Relaxed structures: BP

Hydrostatic pressure was applied to BP. The atoms and the lattice relaxed at each pressure.

BP (P63mc), relaxed in LDA (Quantum ESPRESSO):
{"group": "P6_3mc", "cell": {"a": 3.16, "c": 5.244}, "sites": [["B", "2b", "1/3", "2/3", 0.0005], ["P", "2b", "1/3", "2/3", 0.3745]]}

BP (P63mc), at 2.5 GPa, relaxed in LDA (Quantum ESPRESSO):
{"group": "P6_3mc", "cell": {"a": 3.146, "c": 5.221}, "sites": [["B", "2b", "1/3", "2/3", 0.0005], ["P", "2b", "1/3", "2/3", 0.3745]]}

BP (P63mc), at 5 GPa, relaxed in LDA (Quantum ESPRESSO):
{"group": "P6_3mc", "cell": {"a": 3.131, "c": 5.199}, "sites": [["B", "2b", "1/3", "2/3", 0.0006], ["P", "2b", "1/3", "2/3", 0.3744]]}

BP (P63mc), at 7.5 GPa, relaxed in LDA (Quantum ESPRESSO):
{"group": "P6_3mc", "cell": {"a": 3.118, "c": 5.177}, "sites": [["B", "2b", "1/3", "2/3", 0.0006], ["P", "2b", "1/3", "2/3", 0.3744]]}

BP (P63mc), at 10 GPa, relaxed in LDA (Quantum ESPRESSO):
{"group": "P6_3mc", "cell": {"a": 3.106, "c": 5.157}, "sites": [["B", "2b", "1/3", "2/3", 0.0007], ["P", "2b", "1/3", "2/3", 0.3743]]}
